Crystal record: Fe4CoNi3Pt4 (Imm2)

Fe4CoNi3Pt4 was derived from FeCoPt (P63/mmc) by replacing 75% of the Co by Ni in an ordered pattern.

Structure relaxed by r2SCAN in the program VASP. Also run on that structure: GAM (VASP). Relaxed separately: PBEsol (VASP) and the machine-learned potential MACE-MPA-0.

Computing times, on virtual CPUs of a shared Intel Xeon server
Method | k-points | One run
r2SCAN (VASP) | 7×7×7 | 5.6 min on 16 CPUs
PBEsol (VASP) | 7×7×7 | 3.5 min on 8 CPUs
GAM (VASP) | 7×7×7 | 13 min on 2 CPUs
MACE-MPA-0 | n/a | under 1 s on 1 CPU
One run is the wall time to compute the 12-atom cell from scratch, at fixed geometry with those k-points, plus any analysis of its bands, orbitals and charges, which differs between methods.

r2SCAN tends to overstate a metal's moments. GAM is a nonseparable gradient functional of the Minnesota family, made for molecules, including those with transition metals. The density of states is a broadened average over interpolated bands, and can be 20% or more from the value at the Fermi level itself. The spins were started parallel, and another order may lie lower.

The crystal is orthorhombic (Imm2). Its primitive cell in extended XYZ format, in Å:
12
Lattice="4.1135 0 0 -2.0567 3.561 5.2586 -2.0567 -3.561 5.2586" pbc="T T T"
Fe -2.057 -1.186 6.573
Fe 0 2.372 6.573
Fe 2.057 1.189 3.948
Fe 0 -2.372 3.94
Ni 0 2.375 3.937
Ni 2.057 -1.186 3.951
Ni -2.057 1.19 6.573
Co 0 -2.387 6.573
Pt -2.057 -3.554 5.259
Pt 0 -0.005 5.26
Pt 0 0.007 2.629
Pt 0 -0.005 7.887

At 0 K, MACE-MPA-0 finds no imaginary vibration in a supercell of 24 atoms.

Property | Method and value
Formation energy (eV/atom) | r2SCAN gives −0.204, PBEsol gives −0.103, MACE-MPA-0 gives −0.123
Spin moment per atom (μB) | r2SCAN gives 1.52, PBEsol gives 1.41, GAM gives 1.51
Volume per atom (Å³) | r2SCAN gives 12.84, PBEsol gives 12.49, MACE-MPA-0 gives 13.08
Bulk modulus (GPa) | MACE-MPA-0 gives 211
Density of states within 0.4 eV of E_F (states/eV per atom) | r2SCAN gives 0.57, PBEsol gives 0.78, GAM gives 0.71

It has no band gap in r2SCAN, and the states at the Fermi level are mainly Fe d, Ni d and Pt d.